Relaxed structures: Ni

Films of Ni with (10-10) faces were cut to different thicknesses. Each has the bulk's composition, and bare surfaces. The in-plane lattice was held at the bulk's, and all atoms relaxed.

The (10-10) surface of Ni (P63/mmc), 12.7 Å film, spin-polarized, relaxed in PBEsol:
12
Lattice="2.4447 0 0 0 4.0215 0 0 0 24.2916" pbc="T T F"
Ni 1.222 3.016 6.608
Ni 0 1.005 7.165
Ni 0 3.016 8.644
Ni 1.222 1.005 9.308
Ni 1.222 3.016 10.743
Ni 0 1.005 11.429
Ni 0 3.016 12.862
Ni 1.222 1.005 13.549
Ni 1.222 3.016 14.984
Ni 0 1.005 15.647
Ni 0 3.016 17.127
Ni 1.222 1.005 17.683

The (10-10) surface of Ni (P63/mmc), 16.9 Å film, spin-polarized, relaxed in PBEsol:
16
Lattice="2.4447 0 0 0 4.0215 0 0 0 28.526" pbc="T T F"
Ni 1.222 3.016 6.61
Ni 0 1.005 7.168
Ni 0 3.016 8.644
Ni 1.222 1.005 9.311
Ni 1.222 3.016 10.739
Ni 0 1.005 11.431
Ni 0 3.016 12.856
Ni 1.222 1.005 13.55
Ni 1.222 3.016 14.976
Ni 0 1.005 15.67
Ni 0 3.016 17.095
Ni 1.222 1.005 17.787
Ni 1.222 3.016 19.215
Ni 0 1.005 19.882
Ni 0 3.016 21.358
Ni 1.222 1.005 21.916
